Relaxed structures from a DFT study of interstitial Ru in SiC (F-43m)

They can include metastable forms and reference structures, such as a clean host or a free molecule. Learned potentials proposed many of the starting structures, and made any amorphous part.

A periodic cell (C36RuSi36, charge +1, net moment 1 μB), relaxed in HSE06:
73
Lattice="0 -4.3567 8.7134 8.7134 0 4.3567 -4.3567 8.7134 0" pbc="T T T"
Si -4.35 8.706 0.01
C 1.1 1.076 1.096
C -1.083 3.255 1.095
Si -2.163 4.377 2.148
Si 2.217 -0.014 2.152
Si 0.018 2.179 2.184
Si 2.191 4.347 2.188
Si 0.019 6.527 2.185
C 1.183 -1.187 3.192
C -1.081 1.073 3.254
C 3.258 1.059 3.28
C 1.103 3.251 3.267
C -1.064 5.418 3.266
C 3.272 5.437 3.277
C 1.097 7.615 3.275
Si 0.142 -0.175 4.211
Si 2.176 2.17 4.35
Si 0.03 4.339 4.346
Si 4.361 -0.022 4.365
Si 6.546 2.132 4.401
Si 4.323 4.35 4.386
Si -2.131 6.492 4.368
Si 2.184 6.532 4.361
C 5.453 5.439 5.416
C 3.274 -1.105 5.454
Ru -1.082 1.081 5.455
C 1.117 1.073 5.456
C 5.444 1.061 5.472
C -1.075 3.277 5.456
C 3.24 3.259 5.453
C -3.257 5.44 5.455
C 1.097 5.44 5.453
C 3.275 7.617 5.452
Si 4.322 2.164 6.515
Si 2.21 4.386 6.545
Si 0.005 6.526 6.544
Si 4.363 6.508 6.505
Si 0.02 -2.184 6.566
Si 2.19 -0.023 6.553
Si 6.53 -0.035 6.551
Si -2.178 4.349 6.561
Si 0.147 2.332 6.701
C 5.366 3.344 7.547
C 1.106 -1.101 7.639
C 5.44 -1.101 7.637
C 3.272 1.082 7.637
C -3.26 3.264 7.635
C -1.077 5.437 7.636
C 3.274 5.474 7.632
C -1.071 1.085 7.651
C 1.185 3.345 7.718
Si 6.41 2.336 8.565
Si 2.191 -2.188 8.724
Si 6.524 -2.171 8.715
Si 0.023 -0.023 8.723
Si 4.358 -0.018 8.72
Si -2.173 2.192 8.709
Si 4.332 4.387 8.729
Si 2.225 2.171 8.76
Si 0.012 4.382 8.752
C 5.457 -3.26 9.832
C 3.277 -1.101 9.817
C 7.631 -1.115 9.819
C 1.104 1.079 9.811
C 5.429 1.079 9.816
C -1.061 3.253 9.795
C 3.292 3.27 9.829
Si 4.328 -2.215 10.907
Si 4.368 2.184 10.919
Si 2.188 4.351 10.912
Si 6.407 -0.172 11.059
C 7.632 -3.275 11.996
C 5.368 -1.184 12.078

A periodic cell (C36RuSi36), relaxed in HSE06:
73
Lattice="0 -4.3567 8.7134 8.7134 0 4.3567 -4.3567 8.7134 0" pbc="T T T"
C 1.103 1.07 1.095
C -1.016 3.202 1.161
Si 2.175 -0.001 2.198
Si 0.038 2.159 2.202
Si -2.157 4.351 2.249
Si 2.214 4.351 2.205
Si 0.007 6.532 2.168
C 1.081 -1.089 3.272
C -1.083 1.081 3.272
C 3.264 1.077 3.265
C 1.117 3.264 3.282
C -1.073 5.463 3.272
C 3.273 5.47 3.273
C 1.086 7.633 3.26
Si -2.169 2.183 4.337
Si 2.197 2.168 4.347
Si 0.02 4.369 4.344
Si -0.005 -0.003 4.352
Si 4.356 -0.002 4.351
Si 8.69 0.036 4.36
Si 6.536 2.118 4.373
Si 4.266 4.365 4.364
Si -2.181 6.543 4.351
Si 2.174 6.556 4.352
C 3.272 -1.092 5.434
C 1.112 1.077 5.404
C -1.081 3.284 5.42
C -3.272 5.457 5.43
C 1.1 5.453 5.437
C 3.256 7.642 5.447
C 5.431 1.081 5.462
C 3.25 3.259 5.462
C 5.368 5.465 5.55
Si -0.009 -2.174 6.536
Si 2.177 -0.01 6.517
Si 6.529 0.005 6.545
Si 4.352 2.182 6.535
Si 0.106 2.255 6.454
Si -2.17 4.38 6.51
Si 2.189 4.378 6.537
Si 0.003 6.533 6.52
Si 4.32 6.557 6.566
C 1.161 -1.167 7.605
C 5.435 -1.096 7.616
C -0.585 1.102 7.615
C 3.241 1.088 7.599
C -3.306 3.348 7.591
C 1.122 3.304 7.626
C 5.439 3.264 7.627
C -1.062 5.425 7.608
C 3.253 5.443 7.627
Ru -2.031 0.256 8.439
Si 2.21 -2.228 8.706
Si 6.518 -2.205 8.69
Si 4.316 -0.006 8.669
Si 2.189 2.184 8.711
Si 0.014 4.356 8.702
Si 4.354 4.363 8.712
Si 0.241 -0.062 8.765
Si -2.332 2.389 8.81
C 5.393 1.11 9.719
C 5.441 -3.274 9.794
C 3.262 -1.103 9.791
C 7.613 -1.119 9.756
C -1.078 3.305 9.82
C 3.274 3.272 9.799
C 1.168 1.099 9.863
Si 6.355 -0.113 10.677
Si 4.326 -2.215 10.875
Si 4.367 2.184 10.889
Si 2.175 4.355 10.88
C 7.609 -3.261 11.968
C 5.332 -1.187 11.982

A periodic cell (C36RuSi36, charge -1, net moment 1 μB), relaxed in HSE06:
73
Lattice="0 -4.3567 8.7134 8.7134 0 4.3567 -4.3567 8.7134 0" pbc="T T T"
C 1.105 1.067 1.087
C -1.002 3.208 1.203
Si 2.176 -0.011 2.19
Si 0.037 2.156 2.2
Si 0.016 6.544 2.172
Si -2.163 4.363 2.265
C 1.086 -1.076 3.282
C -1.078 1.077 3.28
C 3.249 1.063 3.262
C 1.123 3.264 3.279
C -1.06 5.473 3.28
C 3.262 5.469 3.263
C 1.095 7.638 3.266
Si 4.355 0.002 4.348
Si 6.54 2.095 4.347
Si -2.164 2.178 4.347
Si 0.027 4.369 4.343
Si 4.278 4.365 4.348
Si 0.004 0.003 4.363
Si 2.199 2.171 4.351
Si -2.176 6.549 4.353
Si 2.182 6.559 4.354
C 3.274 -1.087 5.438
C 1.103 1.09 5.424
C -1.074 3.288 5.413
C -3.267 5.461 5.435
C 1.107 5.457 5.439
C 3.26 7.645 5.449
C 5.435 1.077 5.46
C 3.261 3.262 5.456
C 5.399 5.517 5.565
Si -0.014 -2.165 6.536
Si 2.183 0.006 6.515
Si 6.535 0.006 6.544
Si 0.069 2.24 6.492
Si 4.365 2.19 6.53
Si -2.169 4.369 6.508
Si 2.203 4.38 6.534
Si 0.004 6.534 6.522
Si 4.34 6.565 6.562
C 1.124 -1.111 7.595
C 5.44 -1.097 7.617
C 3.257 1.094 7.602
C -3.269 3.303 7.596
C 1.136 3.309 7.61
C 5.441 3.261 7.639
C -1.076 5.434 7.607
C 3.266 5.449 7.625
C -0.811 1.319 7.709
Ru -2.124 0.057 8.52
Si 0.004 -4.353 8.712
Si 2.18 -2.203 8.693
Si 6.524 -2.204 8.691
Si 0.157 0.003 8.724
Si 4.327 -0.008 8.679
Si 2.196 2.195 8.706
Si -2.17 2.318 8.719
Si 0.019 4.35 8.694
Si 4.358 4.366 8.714
C 5.414 1.094 9.742
C 5.444 -3.287 9.779
C 3.245 -1.104 9.77
C 7.624 -1.123 9.752
C 1.151 1.109 9.838
C -1.06 3.309 9.83
C 3.284 3.269 9.801
Si 6.382 -0.142 10.714
Si 4.305 -2.238 10.846
Si 2.203 -0.005 10.899
Si 4.378 2.173 10.894
Si 2.181 4.352 10.876
C 5.285 -1.24 11.918
C 7.634 -3.287 11.962

A periodic cell (C36RuSi36, charge -2), relaxed in HSE06:
73
Lattice="0 -4.3567 8.7134 8.7134 0 4.3567 -4.3567 8.7134 0" pbc="T T T"
C 1.093 1.098 1.107
C -1.073 3.237 1.115
Si 2.184 0.001 2.171
Si 0.019 2.169 2.193
Si -2.161 4.352 2.171
Si 0.032 6.537 2.156
C -1.074 1.055 3.238
C 1.123 3.261 3.239
C -1.065 5.465 3.223
C 1.095 -1.092 3.251
C 3.279 1.077 3.259
C 3.257 5.427 3.278
C 1.111 7.626 3.259
Si 4.367 -0.01 4.347
Si 2.191 2.174 4.337
Si 0.051 4.385 4.305
Si 4.372 4.363 4.343
Si -2.166 6.529 4.325
Si -0.007 -0.007 4.353
Si 8.687 0.034 4.389
Si 6.534 2.181 4.369
Si 2.2 6.545 4.356
C -0.957 3.366 5.308
C 3.281 -1.113 5.424
C 1.12 1.054 5.41
C 5.444 1.076 5.448
C 3.271 3.261 5.428
C -3.271 5.462 5.413
C 1.124 5.458 5.421
C 5.44 5.428 5.462
C 3.255 7.626 5.459
Si 0.005 -2.19 6.533
Si 2.177 -0.034 6.514
Si 6.526 -0.021 6.537
Ru -2.167 2.171 6.526
Si 0.104 2.166 6.517
Si 4.345 2.166 6.523
Si -2.167 4.439 6.518
Si 2.194 4.359 6.516
Si 0.017 6.51 6.507
Si 4.355 6.535 6.53
C 1.119 -1.137 7.622
C 5.438 -1.124 7.595
C 3.245 1.063 7.585
C 1.126 3.271 7.62
C 5.432 3.271 7.589
C -1.057 5.448 7.621
C 3.276 5.436 7.613
C -0.957 0.96 7.73
C -3.38 3.374 7.732
Si 6.54 2.17 8.61
Si 2.189 -2.216 8.711
Si 6.534 -2.193 8.692
Si 0.048 -0.049 8.742
Si 4.329 -0.048 8.669
Si 2.191 2.161 8.7
Si 0.008 4.341 8.688
Si 4.371 4.344 8.708
Si -2.169 2.176 8.797
C 5.328 0.968 9.682
C 5.448 -3.272 9.789
C 3.262 -1.127 9.783
C 7.639 -1.127 9.775
C 1.135 1.072 9.814
C -1.057 3.284 9.812
C 3.251 3.281 9.781
Si 4.357 -2.191 10.876
Si 6.537 -0.103 10.883
Si 2.212 -0.021 10.881
Si 4.273 2.179 10.887
Si 2.185 4.371 10.885
C 7.605 -3.244 11.986
C 5.427 -1.122 11.993

A periodic cell (C36RuSi36, charge +4), relaxed in HSE06:
73
Lattice="0 -4.3567 8.7134 8.7134 0 4.3567 -4.3567 8.7134 0" pbc="T T T"
C 1.131 1.05 1.05
C -1.056 3.267 1.075
Si 0.053 2.179 2.135
Si -2.138 4.406 2.127
Si 2.208 -0.002 2.186
Si 0.042 6.548 2.184
C -1.05 1.079 3.234
C 1.108 -1.079 3.259
C 3.287 1.09 3.26
C 1.115 3.258 3.254
C 3.223 5.436 3.314
C -1.057 5.453 3.251
C 1.111 7.639 3.269
Si -1.964 2.425 4.049
Si 2.22 2.183 4.337
Si 0.087 4.41 4.317
Si -2.147 6.553 4.329
Si 0.037 0.005 4.356
Si 4.367 0 4.35
Si 8.684 0.014 4.376
Si 6.559 2.126 4.406
Si 4.374 4.362 4.369
Si 2.154 6.555 4.389
C 3.293 -1.096 5.433
C 1.135 1.084 5.416
C 3.286 3.276 5.435
C -3.238 5.453 5.411
C 5.46 5.465 5.427
C 3.292 7.621 5.438
C 5.459 1.068 5.457
C -0.971 3.321 5.453
C 1.117 5.458 5.457
Ru -2.375 1.872 6.228
Si 0.055 -2.212 6.533
Si 2.198 -0.016 6.497
Si 6.54 -0.006 6.525
Si 0.187 2.194 6.526
Si 4.368 2.177 6.5
Si 2.223 4.377 6.529
Si -2.125 4.483 6.496
Si 0.026 6.534 6.509
Si 4.377 6.549 6.543
C 1.121 -1.1 7.607
C 5.474 -1.105 7.613
C 3.262 1.103 7.588
C -3.167 3.256 7.572
C 1.139 3.299 7.627
C 5.453 3.323 7.552
C -1.049 5.465 7.625
C 3.294 5.46 7.617
C -0.963 1.109 7.656
Si 4.231 -0.132 8.572
Si 2.188 -2.198 8.697
Si 6.547 -2.196 8.707
Si 0.094 -0.025 8.746
Si 2.187 2.184 8.697
Si 0.03 4.365 8.707
Si 4.376 4.381 8.695
Si -2.125 2.181 8.82
C 5.111 1.013 9.741
C 5.446 -3.247 9.792
C 3.26 -1.109 9.809
C 7.661 -1.114 9.794
C 1.127 1.102 9.807
C -1.042 3.285 9.813
C 3.226 3.329 9.777
Si 4.361 -2.2 10.883
Si 2.178 -0.008 10.884
Si 2.143 4.398 10.887
Si 4.056 2.273 10.971
Si 6.743 -0.305 11.13
C 7.648 -3.279 11.968
C 5.448 -1.15 12.033

A periodic cell (C36RuSi36, charge +3, net moment 1 μB), relaxed in HSE06:
73
Lattice="0 -4.3567 8.7134 8.7134 0 4.3567 -4.3567 8.7134 0" pbc="T T T"
Si -0.006 0.017 0.025
C 1.128 1.068 1.066
C -1.054 3.268 1.077
Si 0.06 2.181 2.136
Si -2.14 4.399 2.13
Si 2.208 0.004 2.187
Si 0.041 6.548 2.182
C -1.037 1.081 3.215
C 1.11 -1.082 3.259
C 3.289 1.092 3.262
C 1.116 3.264 3.256
C 3.233 5.441 3.306
C -1.056 5.453 3.251
C 1.111 7.638 3.27
Si -1.968 2.395 4.069
Si 0.031 0.004 4.349
Si 2.216 2.186 4.338
Si 0.078 4.404 4.324
Si -2.147 6.548 4.331
Si 4.37 0.002 4.351
Si 6.561 2.132 4.399
Si 4.381 4.365 4.361
Si 2.162 6.554 4.389
C 3.291 -1.096 5.432
C 1.125 1.086 5.414
C -0.981 3.327 5.447
C 3.289 3.277 5.432
C -3.233 5.445 5.415
C 5.463 5.465 5.429
C 3.291 7.623 5.442
C 5.46 1.07 5.456
C 1.119 5.458 5.454
Ru -2.409 1.853 6.21
Si 0.057 -2.215 6.531
Si 2.188 -0.014 6.492
Si 6.546 -0.005 6.524
Si 0.163 2.193 6.527
Si 4.369 2.178 6.501
Si 2.222 4.374 6.528
Si -2.128 4.466 6.508
Si 0.025 6.531 6.511
Si 4.377 6.547 6.54
C 1.12 -1.099 7.609
C 5.472 -1.106 7.609
C 3.25 1.1 7.577
C -3.201 3.294 7.618
C 1.136 3.297 7.627
C 5.457 3.316 7.552
C -1.051 5.463 7.626
C 3.296 5.455 7.618
C -0.973 1.109 7.672
Si 4.212 -0.139 8.563
Si 2.187 -2.2 8.703
Si 6.551 -2.193 8.707
Si 0.084 -0.018 8.742
Si 2.188 2.183 8.701
Si 0.029 4.368 8.709
Si 4.382 4.373 8.697
Si -2.129 2.188 8.81
C 5.124 0.982 9.683
C 5.451 -3.247 9.794
C 3.253 -1.117 9.806
C 7.679 -1.132 9.79
C 1.128 1.1 9.808
C -1.044 3.288 9.814
C 3.232 3.322 9.781
Si 4.365 -2.193 10.885
Si 2.185 -0.003 10.887
Si 2.152 4.398 10.891
Si 4.092 2.313 11.009
Si 6.749 -0.282 11.102
C 7.651 -3.277 11.975
C 5.457 -1.147 12.026

A periodic cell (C36RuSi36, net moment 2 μB), relaxed in HSE06:
73
Lattice="0 -4.3567 8.7134 8.7134 0 4.3567 -4.3567 8.7134 0" pbc="T T T"
C 1.09 1.069 1.145
C -1.102 3.279 1.132
Si 2.201 -0.005 2.206
Si 0.007 2.193 2.2
Si -2.183 4.358 2.202
Si 2.194 4.379 2.192
Si 0.024 6.55 2.203
C 1.087 -1.084 3.267
C -1.071 1.091 3.278
C 3.297 1.107 3.26
C 1.106 3.286 3.261
C -1.062 5.434 3.259
C 3.289 5.452 3.277
C 1.122 7.624 3.26
Si 4.421 0.029 4.325
Si 2.203 2.208 4.333
Si -2.166 6.533 4.269
Si 0.019 0.002 4.37
Si -2.168 2.174 4.356
Si 6.555 2.199 4.375
Si 0.014 4.36 4.361
Si 4.377 4.368 4.365
Si 2.204 6.544 4.354
C 3.397 -1.053 5.341
C -3.289 5.34 5.349
C 1.098 1.14 5.416
C 5.479 1.103 5.444
C -1.064 3.252 5.437
C 3.293 3.267 5.441
C 1.125 5.43 5.432
C 3.28 7.634 5.448
C 5.454 5.453 5.464
Si 2.294 0.184 6.442
Si -0.163 -2.257 6.456
Si 6.561 0.016 6.536
Si 0.018 2.186 6.548
Si 4.396 2.191 6.524
Si -2.168 4.263 6.54
Si 2.197 4.342 6.532
Si 0.113 6.537 6.53
Si 4.354 6.539 6.537
Ru 2.024 -2.001 6.7
C 5.471 -1.072 7.627
C -1.104 1.13 7.638
C 3.321 1.132 7.638
C 1.125 3.246 7.632
C -3.275 3.263 7.646
C 5.456 3.258 7.622
C 3.266 5.442 7.614
C -0.969 5.349 7.664
C 0.953 -0.956 7.825
Si 0.016 -4.34 8.72
Si 6.535 -2.181 8.702
Si 4.374 0.005 8.712
Si -2.18 2.199 8.74
Si 2.199 2.175 8.726
Si 0.052 4.322 8.74
Si 4.348 4.323 8.683
Si -0.07 0.092 8.812
Si 2.271 -2.242 8.904
C 5.477 -3.269 9.815
C 7.592 -1.068 9.784
C 1.108 1.125 9.837
C 5.456 1.099 9.808
C -1.072 3.264 9.829
C 3.277 3.26 9.805
C 3.321 -1.063 9.854
Si 4.406 -2.167 10.913
Si 6.541 0.023 10.905
Si 4.363 2.18 10.894
Si 2.191 4.337 10.893
C 7.596 -3.288 12.002
C 5.478 -1.074 12

A periodic cell (C36RuSi36, charge +2), relaxed in DD-RSH-CAM:
73
Lattice="0 -4.3567 8.7134 8.7134 0 4.3567 -4.3567 8.7134 0" pbc="T T T"
Si 0.007 -0.006 0.013
C 1.1 1.075 1.098
C -1.082 3.256 1.095
Si -2.161 4.381 2.146
Si 2.217 -0.01 2.151
Si 0.022 2.179 2.18
Si 2.191 4.35 2.184
Si 0.019 6.527 2.185
C 1.178 -1.181 3.198
C -1.08 1.074 3.258
C 3.257 1.062 3.281
C 1.099 3.255 3.267
C -1.065 5.42 3.267
C 3.272 5.437 3.276
C 1.096 7.616 3.276
Si 0.156 -0.159 4.219
Si 2.178 2.177 4.345
Si 0.031 4.346 4.349
Si 4.362 -0.019 4.366
Si 6.548 2.13 4.403
Si 4.324 4.352 4.387
Si -2.13 6.489 4.371
Si 2.182 6.53 4.362
C 5.454 5.439 5.419
C 3.274 -1.104 5.456
Ru -1.079 1.078 5.456
C 1.113 1.075 5.456
C 5.444 1.063 5.472
C -1.077 3.274 5.456
C 3.24 3.26 5.453
C -3.257 5.439 5.454
C 1.096 5.44 5.453
C 3.274 7.617 5.454
Si 6.527 -0.032 6.546
Si 4.324 2.161 6.512
Si 2.208 4.389 6.542
Si 0.005 6.522 6.543
Si 4.362 6.506 6.504
Si 0.022 -2.192 6.564
Si 2.191 -0.028 6.558
Si -2.18 4.355 6.559
Si 0.16 2.315 6.694
C 1.102 -1.104 7.638
C 5.445 -1.103 7.636
C -1.073 1.083 7.648
C 3.273 1.081 7.636
C -3.258 3.266 7.636
C 5.373 3.34 7.551
C -1.078 5.437 7.636
C 3.275 5.469 7.632
C 1.179 3.34 7.713
Si 6.394 2.318 8.574
Si 2.19 -2.191 8.726
Si 6.521 -2.181 8.716
Si 0.027 -0.021 8.727
Si 4.357 -0.023 8.713
Si -2.176 2.192 8.715
Si 4.333 4.389 8.731
Si 2.224 2.166 8.762
Si 0.011 4.385 8.754
C 5.457 -3.262 9.832
C 3.277 -1.1 9.815
C 7.631 -1.114 9.817
C 1.103 1.08 9.81
C 5.435 1.08 9.814
C -1.062 3.255 9.795
C 3.292 3.269 9.828
Si 4.328 -2.217 10.903
Si 4.366 2.187 10.923
Si 2.186 4.351 10.912
Si 6.396 -0.158 11.05
C 7.633 -3.276 11.996
C 5.375 -1.179 12.073

A periodic cell (C36RuSi36, charge +1, net moment 1 μB), relaxed in DD-RSH-CAM:
73
Lattice="0 -4.3567 8.7134 8.7134 0 4.3567 -4.3567 8.7134 0" pbc="T T T"
Si -4.351 8.706 0.01
C 1.1 1.077 1.097
C -1.083 3.255 1.095
Si -2.163 4.377 2.15
Si 2.217 -0.013 2.154
Si 0.018 2.18 2.185
Si 2.191 4.347 2.188
Si 0.019 6.527 2.186
C 1.182 -1.186 3.193
C -1.08 1.073 3.255
C 3.257 1.06 3.281
C 1.103 3.252 3.267
C -1.065 5.419 3.267
C 3.273 5.436 3.276
C 1.097 7.615 3.276
Si 0.141 -0.174 4.212
Si 2.175 2.172 4.349
Si 0.029 4.339 4.346
Si 4.362 -0.021 4.364
Si 6.546 2.133 4.4
Si 4.324 4.349 4.385
Si -2.131 6.493 4.368
Si 2.184 6.532 4.361
C 5.453 5.439 5.417
C 3.273 -1.104 5.454
Ru -1.082 1.081 5.455
C 1.115 1.073 5.456
C 5.445 1.061 5.473
C -1.076 3.277 5.456
C 3.24 3.258 5.453
C -3.258 5.439 5.455
C 1.097 5.44 5.453
C 3.275 7.617 5.452
Si 4.323 2.164 6.516
Si 2.21 4.385 6.545
Si 0.005 6.527 6.544
Si 4.363 6.509 6.506
Si 0.02 -2.184 6.566
Si 2.189 -0.023 6.554
Si 6.53 -0.035 6.552
Si -2.178 4.349 6.562
Si 0.144 2.331 6.7
C 5.367 3.343 7.548
C 1.105 -1.101 7.639
C 5.441 -1.101 7.637
C -1.072 1.085 7.65
C 3.272 1.082 7.637
C -3.26 3.265 7.635
C -1.078 5.438 7.636
C 3.275 5.472 7.632
C 1.184 3.344 7.717
Si 6.412 2.335 8.566
Si 2.191 -2.187 8.724
Si 6.524 -2.171 8.714
Si 0.022 -0.023 8.722
Si 4.359 -0.019 8.718
Si -2.174 2.193 8.709
Si 4.332 4.385 8.728
Si 2.224 2.171 8.759
Si 0.011 4.381 8.751
C 5.458 -3.261 9.832
C 3.278 -1.101 9.817
C 7.631 -1.115 9.819
C 1.103 1.079 9.81
C 5.431 1.079 9.816
C -1.062 3.253 9.795
C 3.292 3.268 9.828
Si 4.328 -2.215 10.907
Si 4.37 2.184 10.92
Si 2.188 4.349 10.912
Si 6.409 -0.171 11.058
C 7.632 -3.275 11.995
C 5.369 -1.184 12.077

A periodic cell (C36RuSi36), relaxed in DD-RSH-CAM:
73
Lattice="0 -4.3567 8.7134 8.7134 0 4.3567 -4.3567 8.7134 0" pbc="T T T"
C 1.103 1.071 1.095
C -1.017 3.202 1.161
Si 2.176 0 2.198
Si 0.038 2.158 2.202
Si -2.158 4.351 2.248
Si 2.214 4.352 2.205
Si 0.007 6.532 2.168
C 1.081 -1.089 3.271
C -1.083 1.081 3.272
C 3.265 1.077 3.265
C 1.116 3.264 3.281
C -1.073 5.462 3.271
C 3.273 5.469 3.273
C 1.086 7.632 3.261
Si -2.169 2.183 4.337
Si 2.197 2.168 4.347
Si 0.02 4.369 4.344
Si -0.005 -0.003 4.351
Si 4.355 -0.002 4.351
Si 8.69 0.035 4.36
Si 6.536 2.119 4.374
Si 4.266 4.364 4.365
Si -2.181 6.543 4.351
Si 2.174 6.556 4.352
C 3.272 -1.092 5.434
C 1.111 1.076 5.405
C -1.081 3.284 5.42
C -3.272 5.457 5.43
C 1.1 5.453 5.437
C 3.256 7.642 5.447
C 5.431 1.081 5.462
C 3.25 3.259 5.462
C 5.369 5.464 5.55
Si -0.009 -2.174 6.536
Si 2.177 -0.01 6.518
Si 6.529 0.004 6.545
Si 4.352 2.182 6.535
Si 0.105 2.256 6.453
Si -2.17 4.379 6.511
Si 2.188 4.378 6.537
Si 0.003 6.533 6.52
Si 4.321 6.557 6.566
C 1.16 -1.166 7.605
C 5.435 -1.096 7.616
C -0.587 1.102 7.614
C 3.242 1.088 7.6
C -3.305 3.347 7.592
C 1.122 3.304 7.627
C 5.439 3.263 7.627
C -1.062 5.425 7.609
C 3.254 5.442 7.627
Ru -2.032 0.26 8.434
Si 2.21 -2.227 8.706
Si 6.519 -2.205 8.69
Si 4.317 -0.006 8.669
Si 2.189 2.183 8.711
Si 0.014 4.357 8.703
Si 4.354 4.363 8.713
Si 0.237 -0.062 8.765
Si -2.33 2.387 8.809
C 5.394 1.11 9.719
C 5.442 -3.274 9.795
C 3.263 -1.103 9.791
C 7.614 -1.119 9.756
C -1.077 3.305 9.82
C 3.273 3.272 9.799
C 1.166 1.098 9.862
Si 6.357 -0.113 10.678
Si 4.327 -2.213 10.875
Si 4.368 2.183 10.89
Si 2.175 4.355 10.881
C 7.609 -3.261 11.969
C 5.332 -1.187 11.984

A periodic cell (C36RuSi36, charge -1, net moment 1 μB), relaxed in DD-RSH-CAM:
73
Lattice="0 -4.3567 8.7134 8.7134 0 4.3567 -4.3567 8.7134 0" pbc="T T T"
C 1.105 1.068 1.087
C -1.003 3.208 1.202
Si 2.176 -0.011 2.19
Si 0.037 2.156 2.2
Si 0.016 6.544 2.172
Si -2.163 4.362 2.264
C 1.086 -1.076 3.281
C -1.078 1.077 3.28
C 3.249 1.064 3.262
C 1.122 3.264 3.279
C -1.06 5.472 3.28
C 3.263 5.469 3.263
C 1.095 7.638 3.266
Si 4.355 0.002 4.348
Si 6.539 2.096 4.347
Si -2.164 2.178 4.347
Si 0.027 4.369 4.343
Si 4.28 4.365 4.348
Si 0.004 0.003 4.362
Si 2.198 2.171 4.351
Si -2.176 6.549 4.353
Si 2.182 6.558 4.354
C 3.274 -1.087 5.438
C 1.103 1.09 5.424
C -1.074 3.288 5.413
C -3.267 5.46 5.435
C 1.107 5.456 5.439
C 3.26 7.645 5.449
C 5.435 1.077 5.46
C 3.261 3.262 5.456
C 5.4 5.516 5.564
Si -0.014 -2.165 6.536
Si 2.182 0.006 6.515
Si 6.535 0.006 6.544
Si 0.069 2.24 6.492
Si 4.365 2.19 6.53
Si -2.169 4.369 6.508
Si 2.202 4.379 6.534
Si 0.004 6.534 6.522
Si 4.34 6.565 6.561
C 1.123 -1.111 7.595
C 5.44 -1.097 7.617
C 3.257 1.094 7.602
C -3.269 3.302 7.596
C 1.135 3.309 7.61
C 5.441 3.261 7.639
C -1.076 5.434 7.607
C 3.266 5.449 7.625
C -0.812 1.317 7.708
Ru -2.123 0.058 8.518
Si 0.004 -4.353 8.712
Si 2.18 -2.202 8.693
Si 6.524 -2.203 8.691
Si 0.155 0.003 8.724
Si 4.328 -0.008 8.679
Si 2.195 2.195 8.706
Si -2.17 2.316 8.719
Si 0.018 4.351 8.695
Si 4.358 4.366 8.714
C 5.414 1.095 9.742
C 5.444 -3.287 9.779
C 3.245 -1.104 9.771
C 7.624 -1.123 9.752
C 1.151 1.109 9.838
C -1.06 3.308 9.83
C 3.283 3.269 9.801
Si 6.384 -0.14 10.716
Si 4.306 -2.237 10.847
Si 2.203 -0.004 10.899
Si 4.378 2.173 10.894
Si 2.181 4.352 10.876
C 5.286 -1.24 11.92
C 7.634 -3.286 11.962

A periodic cell (C36RuSi36, charge -2), relaxed in DD-RSH-CAM:
73
Lattice="0 -4.3567 8.7134 8.7134 0 4.3567 -4.3567 8.7134 0" pbc="T T T"
Si -0.025 0.033 0.032
C 1.093 1.098 1.106
C -1.073 3.238 1.114
Si 2.184 0 2.171
Si 0.018 2.169 2.192
Si -2.161 4.352 2.171
Si 0.031 6.537 2.156
C -1.074 1.055 3.238
C 1.122 3.26 3.24
C -1.065 5.465 3.224
C 1.095 -1.092 3.251
C 3.279 1.077 3.259
C 3.257 5.427 3.278
C 1.11 7.625 3.259
Si 4.367 -0.01 4.347
Si 2.19 2.174 4.337
Si 0.05 4.385 4.306
Si 4.373 4.363 4.343
Si -2.167 6.528 4.326
Si -0.007 -0.007 4.353
Si 6.534 2.181 4.368
Si 2.2 6.544 4.356
C -0.958 3.364 5.31
C 3.28 -1.113 5.424
C 1.119 1.055 5.41
C 5.444 1.076 5.448
C 3.271 3.261 5.428
C -3.271 5.461 5.414
C 1.123 5.458 5.421
C 5.44 5.428 5.462
C 3.256 7.625 5.457
Si 0.005 -2.189 6.532
Si 2.177 -0.034 6.514
Si 6.526 -0.021 6.537
Ru -2.167 2.171 6.526
Si 0.103 2.166 6.517
Si 4.345 2.167 6.523
Si -2.167 4.438 6.518
Si 2.194 4.359 6.517
Si 0.017 6.51 6.507
Si 4.356 6.535 6.53
C 1.118 -1.136 7.622
C 5.438 -1.123 7.596
C 3.246 1.064 7.586
C 1.126 3.271 7.62
C 5.433 3.271 7.589
C -1.057 5.448 7.621
C 3.276 5.436 7.613
C -0.958 0.961 7.729
C -3.379 3.373 7.731
Si 6.54 2.17 8.611
Si 2.189 -2.215 8.711
Si 6.534 -2.193 8.692
Si 0.048 -0.048 8.742
Si 4.33 -0.047 8.67
Si 2.191 2.161 8.7
Si 0.008 4.341 8.688
Si 4.371 4.344 8.708
Si -2.169 2.176 8.796
C 5.33 0.969 9.683
C 5.448 -3.272 9.789
C 3.263 -1.126 9.783
C 7.639 -1.127 9.775
C 1.134 1.072 9.813
C -1.057 3.283 9.812
C 3.252 3.28 9.781
Si 4.357 -2.191 10.876
Si 6.537 -0.102 10.883
Si 2.211 -0.021 10.881
Si 4.275 2.179 10.887
Si 2.185 4.37 10.885
C 7.606 -3.245 11.985
C 5.428 -1.121 11.993
